Relaxed structures: Ti2RuAu

In Ti2RuAu, one Ti atom in 16 was replaced by Zr, Hf or Ta. All runs used one cell of 32 atoms, in which the atoms and the lattice relaxed.

Ti2RuAu (P4/mmm), relaxed in PBEsol:
{"group": "P4/mmm", "cell": {"a": 3.024, "c": 6.74}, "sites": [["Au", "1d", 0.5, 0.5, 0.5], ["Ru", "1c", 0.5, 0.5, 0], ["Ti", "2g", 0, 0, 0.2253]]}

Ti2RuAu (P4/mmm), relaxed in r2SCAN+SOC:
{"group": "P4/mmm", "cell": {"a": 3.055, "c": 6.722}, "sites": [["Au", "1d", 0.5, 0.5, 0.5], ["Ru", "1c", 0.5, 0.5, 0], ["Ti", "2g", 0, 0, 0.2269]]}

Ti2RuAu (P4/mmm), relaxed in HSE06:
{"group": "P4/mmm", "cell": {"a": 3.044, "c": 6.748}, "sites": [["Au", "1d", 0.5, 0.5, 0.5], ["Ru", "1c", 0.5, 0.5, 0], ["Ti", "2g", 0, 0, 0.2254]]}

Ti2RuAu (P4/mmm), relaxed in HISS:
{"group": "P4/mmm", "cell": {"a": 3.048, "c": 6.677}, "sites": [["Au", "1d", 0.5, 0.5, 0.5], ["Ru", "1c", 0.5, 0.5, 0], ["Ti", "2g", 0, 0, 0.2265]]}

Zr substituting for Ti in Ti2RuAu (P4/mmm), 1 in 16, relaxed in r2SCAN:
{"group": "I4mm", "cell": {"a": 8.665, "c": 13.576}, "sites": [["Au", "8d", 0, 0.2473, 0.7598], ["Au", "8d", 0, 0.2641, 0.2449], ["Ru", "8d", 0, 0.2483, 0.4984], ["Ru", "8d", 0, 0.253, 0.9971], ["Ti", "2a", 0, 0, 0.3808], ["Ti", "2a", 0, 0, 0.6171], ["Ti", "2a", 0, 0, 0.8896], ["Ti", "4b", 0, 0.5, 0.1102], ["Ti", "4b", 0, 0.5, 0.3888], ["Ti", "8c", 0.2391, 0.2391, 0.6128], ["Ti", "8c", 0.2421, 0.2421, 0.3861], ["Zr", "2a", 0, 0, 0.118]]}

Zr substituting for Ti in Ti2RuAu (P4/mmm), 1 in 16, relaxed in PBEsol:
{"group": "I4mm", "cell": {"a": 8.58, "c": 13.554}, "sites": [["Au", "8d", 0, 0.2474, 0.7515], ["Au", "8d", 0, 0.2621, 0.2528], ["Ru", "8d", 0, 0.2489, 0.499], ["Ru", "8d", 0, 0.2523, 0.9968], ["Ti", "2a", 0, 0, 0.3847], ["Ti", "2a", 0, 0, 0.6122], ["Ti", "2a", 0, 0, 0.8873], ["Ti", "4b", 0, 0.5, 0.1117], ["Ti", "4b", 0, 0.5, 0.3893], ["Ti", "8c", 0.2468, 0.2468, 0.6116], ["Ti", "8c", 0.2485, 0.2485, 0.3868], ["Zr", "2a", 0, 0, 0.12]]}

Zr substituting for Ti in Ti2RuAu (P4/mmm), 1 in 16, relaxed in r2SCAN+SOC:
{"group": "I4mm", "cell": {"a": 8.676, "c": 13.501}, "sites": [["Au", "8d", 0, 0.247, 0.7612], ["Au", "8d", 0, 0.2656, 0.2436], ["Ru", "8d", 0, 0.2481, 0.4983], ["Ru", "8d", 0, 0.2531, 0.9973], ["Ti", "2a", 0, 0, 0.3794], ["Ti", "2a", 0, 0, 0.6181], ["Ti", "2a", 0, 0, 0.8896], ["Ti", "4b", 0, 0.5, 0.1103], ["Ti", "4b", 0, 0.5, 0.3883], ["Ti", "8c", 0.2384, 0.2384, 0.6135], ["Ti", "8c", 0.2412, 0.2412, 0.3853], ["Zr", "2a", 0, 0, 0.1188]]}

Zr substituting for Ti in Ti2RuAu (P4/mmm), 1 in 16, relaxed in HSE06:
{"group": "I4mm", "cell": {"a": 8.646, "c": 13.565}, "sites": [["Au", "8d", 0, 0.2466, 0.7663], ["Au", "8d", 0, 0.2633, 0.2385], ["Ru", "8d", 0, 0.2486, 0.4985], ["Ru", "8d", 0, 0.2544, 0.9972], ["Ti", "2a", 0, 0, 0.3768], ["Ti", "2a", 0, 0, 0.6224], ["Ti", "2a", 0, 0, 0.8912], ["Ti", "4b", 0, 0.5, 0.1085], ["Ti", "4b", 0, 0.5, 0.389], ["Ti", "8c", 0.2335, 0.2335, 0.6132], ["Ti", "8c", 0.2373, 0.2373, 0.3862], ["Zr", "2a", 0, 0, 0.1156]]}

Zr substituting for Ti in Ti2RuAu (P4/mmm), 1 in 16, relaxed in HISS:
{"group": "I4mm", "cell": {"a": 8.645, "c": 13.491}, "sites": [["Au", "8d", 0, 0.247, 0.7698], ["Au", "8d", 0, 0.2631, 0.235], ["Ru", "8d", 0, 0.25, 0.4989], ["Ru", "8d", 0, 0.2548, 0.9968], ["Ti", "2a", 0, 0, 0.3741], ["Ti", "2a", 0, 0, 0.6256], ["Ti", "2a", 0, 0, 0.8912], ["Ti", "4b", 0, 0.5, 0.1085], ["Ti", "4b", 0, 0.5, 0.3884], ["Ti", "8c", 0.2317, 0.2317, 0.6138], ["Ti", "8c", 0.2347, 0.2347, 0.3858], ["Zr", "2a", 0, 0, 0.1147]]}

Hf substituting for Ti in Ti2RuAu (P4/mmm), 1 in 16, relaxed in r2SCAN:
{"group": "I4mm", "cell": {"a": 8.669, "c": 13.544}, "sites": [["Au", "8d", 0, 0.248, 0.7616], ["Au", "8d", 0, 0.2609, 0.2418], ["Hf", "2a", 0, 0, 0.1164], ["Ru", "8d", 0, 0.2484, 0.4988], ["Ru", "8d", 0, 0.2531, 0.9977], ["Ti", "2a", 0, 0, 0.3807], ["Ti", "2a", 0, 0, 0.6186], ["Ti", "2a", 0, 0, 0.8903], ["Ti", "4b", 0, 0.5, 0.1105], ["Ti", "4b", 0, 0.5, 0.3882], ["Ti", "8c", 0.2381, 0.2381, 0.6133], ["Ti", "8c", 0.2405, 0.2405, 0.386]]}

Hf substituting for Ti in Ti2RuAu (P4/mmm), 1 in 16, relaxed in PBEsol:
{"group": "I4mm", "cell": {"a": 8.596, "c": 13.484}, "sites": [["Au", "8d", 0, 0.2481, 0.7587], ["Au", "8d", 0, 0.2614, 0.2446], ["Hf", "2a", 0, 0, 0.1172], ["Ru", "8d", 0, 0.2484, 0.499], ["Ru", "8d", 0, 0.2527, 0.9976], ["Ti", "2a", 0, 0, 0.3814], ["Ti", "2a", 0, 0, 0.6167], ["Ti", "2a", 0, 0, 0.89], ["Ti", "4b", 0, 0.5, 0.1106], ["Ti", "4b", 0, 0.5, 0.3884], ["Ti", "8c", 0.2404, 0.2404, 0.6128], ["Ti", "8c", 0.2421, 0.2421, 0.3864]]}

Hf substituting for Ti in Ti2RuAu (P4/mmm), 1 in 16, relaxed in r2SCAN+SOC:
{"group": "I4mm", "cell": {"a": 8.674, "c": 13.481}, "sites": [["Au", "8d", 0, 0.2477, 0.7622], ["Au", "8d", 0, 0.2616, 0.2413], ["Hf", "2a", 0, 0, 0.117], ["Ru", "8d", 0, 0.2484, 0.4989], ["Ru", "8d", 0, 0.2531, 0.9977], ["Ti", "2a", 0, 0, 0.3798], ["Ti", "2a", 0, 0, 0.6191], ["Ti", "2a", 0, 0, 0.89], ["Ti", "4b", 0, 0.5, 0.1108], ["Ti", "4b", 0, 0.5, 0.3876], ["Ti", "8c", 0.2382, 0.2382, 0.6138], ["Ti", "8c", 0.2401, 0.2401, 0.3854]]}

Hf substituting for Ti in Ti2RuAu (P4/mmm), 1 in 16, relaxed in HSE06:
{"group": "I4mm", "cell": {"a": 8.648, "c": 13.542}, "sites": [["Au", "8d", 0, 0.247, 0.7664], ["Au", "8d", 0, 0.2612, 0.2372], ["Hf", "2a", 0, 0, 0.1148], ["Ru", "8d", 0, 0.2488, 0.4992], ["Ru", "8d", 0, 0.2545, 0.9974], ["Ti", "2a", 0, 0, 0.3767], ["Ti", "2a", 0, 0, 0.6228], ["Ti", "2a", 0, 0, 0.8914], ["Ti", "4b", 0, 0.5, 0.1089], ["Ti", "4b", 0, 0.5, 0.3886], ["Ti", "8c", 0.2341, 0.2341, 0.6134], ["Ti", "8c", 0.2366, 0.2366, 0.3862]]}

Hf substituting for Ti in Ti2RuAu (P4/mmm), 1 in 16, relaxed in HISS:
{"group": "I4mm", "cell": {"a": 8.645, "c": 13.484}, "sites": [["Au", "8d", 0, 0.2472, 0.7701], ["Au", "8d", 0, 0.2608, 0.2336], ["Hf", "2a", 0, 0, 0.1138], ["Ru", "8d", 0, 0.2503, 0.4997], ["Ru", "8d", 0, 0.2548, 0.9971], ["Ti", "2a", 0, 0, 0.3739], ["Ti", "2a", 0, 0, 0.6263], ["Ti", "2a", 0, 0, 0.8913], ["Ti", "4b", 0, 0.5, 0.1089], ["Ti", "4b", 0, 0.5, 0.388], ["Ti", "8c", 0.2323, 0.2323, 0.614], ["Ti", "8c", 0.2339, 0.2339, 0.3858]]}

Ta substituting for Ti in Ti2RuAu (P4/mmm), 1 in 16, relaxed in r2SCAN:
{"group": "I4mm", "cell": {"a": 8.647, "c": 13.53}, "sites": [["Au", "8d", 0, 0.2484, 0.7348], ["Au", "8d", 0, 0.2512, 0.267], ["Ru", "8d", 0, 0.2497, 0.9979], ["Ru", "8d", 0, 0.2512, 0.4999], ["Ta", "2a", 0, 0, 0.1219], ["Ti", "2a", 0, 0, 0.3927], ["Ti", "2a", 0, 0, 0.6074], ["Ti", "2a", 0, 0, 0.8782], ["Ti", "4b", 0, 0.5, 0.112], ["Ti", "4b", 0, 0.5, 0.3884], ["Ti", "8c", 0.2359, 0.2359, 0.115], ["Ti", "8c", 0.2379, 0.2379, 0.8852]]}

Ta substituting for Ti in Ti2RuAu (P4/mmm), 1 in 16, relaxed in PBEsol:
{"group": "I4mm", "cell": {"a": 8.583, "c": 13.445}, "sites": [["Au", "8d", 0, 0.2487, 0.7368], ["Au", "8d", 0, 0.2518, 0.265], ["Ru", "8d", 0, 0.2499, 0.998], ["Ru", "8d", 0, 0.251, 0.4999], ["Ta", "2a", 0, 0, 0.1212], ["Ti", "2a", 0, 0, 0.3922], ["Ti", "2a", 0, 0, 0.6077], ["Ti", "2a", 0, 0, 0.8796], ["Ti", "4b", 0, 0.5, 0.1121], ["Ti", "4b", 0, 0.5, 0.3881], ["Ti", "8c", 0.2373, 0.2373, 0.1147], ["Ti", "8c", 0.239, 0.239, 0.8854]]}

Ta substituting for Ti in Ti2RuAu (P4/mmm), 1 in 16, relaxed in r2SCAN+SOC:
{"group": "I4mm", "cell": {"a": 8.652, "c": 13.469}, "sites": [["Au", "8d", 0, 0.2479, 0.734], ["Au", "8d", 0, 0.2509, 0.2677], ["Ru", "8d", 0, 0.2496, 0.9979], ["Ru", "8d", 0, 0.2514, 0.5], ["Ta", "2a", 0, 0, 0.1224], ["Ti", "2a", 0, 0, 0.3923], ["Ti", "2a", 0, 0, 0.6077], ["Ti", "2a", 0, 0, 0.8775], ["Ti", "4b", 0, 0.5, 0.1127], ["Ti", "4b", 0, 0.5, 0.3878], ["Ti", "8c", 0.2356, 0.2356, 0.1155], ["Ti", "8c", 0.2377, 0.2377, 0.8847]]}

Ta substituting for Ti in Ti2RuAu (P4/mmm), 1 in 16, relaxed in HSE06:
{"group": "I4mm", "cell": {"a": 8.625, "c": 13.519}, "sites": [["Au", "8d", 0, 0.2481, 0.7314], ["Au", "8d", 0, 0.2506, 0.2703], ["Ru", "8d", 0, 0.2497, 0.9986], ["Ru", "8d", 0, 0.2519, 0.4996], ["Ta", "2a", 0, 0, 0.1237], ["Ti", "2a", 0, 0, 0.3933], ["Ti", "2a", 0, 0, 0.6062], ["Ti", "2a", 0, 0, 0.8747], ["Ti", "4b", 0, 0.5, 0.111], ["Ti", "4b", 0, 0.5, 0.3897], ["Ti", "8c", 0.2341, 0.2341, 0.1151], ["Ti", "8c", 0.2348, 0.2348, 0.8853]]}

Ta substituting for Ti in Ti2RuAu (P4/mmm), 1 in 16, relaxed in HISS:
{"group": "I4mm", "cell": {"a": 8.619, "c": 13.459}, "sites": [["Au", "8d", 0, 0.2481, 0.729], ["Au", "8d", 0, 0.25, 0.2717], ["Ru", "8d", 0, 0.2502, 0.9995], ["Ru", "8d", 0, 0.2521, 0.5], ["Ta", "2a", 0, 0, 0.1245], ["Ti", "2a", 0, 0, 0.3931], ["Ti", "2a", 0, 0, 0.606], ["Ti", "2a", 0, 0, 0.8729], ["Ti", "4b", 0, 0.5, 0.1111], ["Ti", "4b", 0, 0.5, 0.3894], ["Ti", "8c", 0.2334, 0.2334, 0.8851], ["Ti", "8c", 0.2338, 0.2338, 0.1153]]}
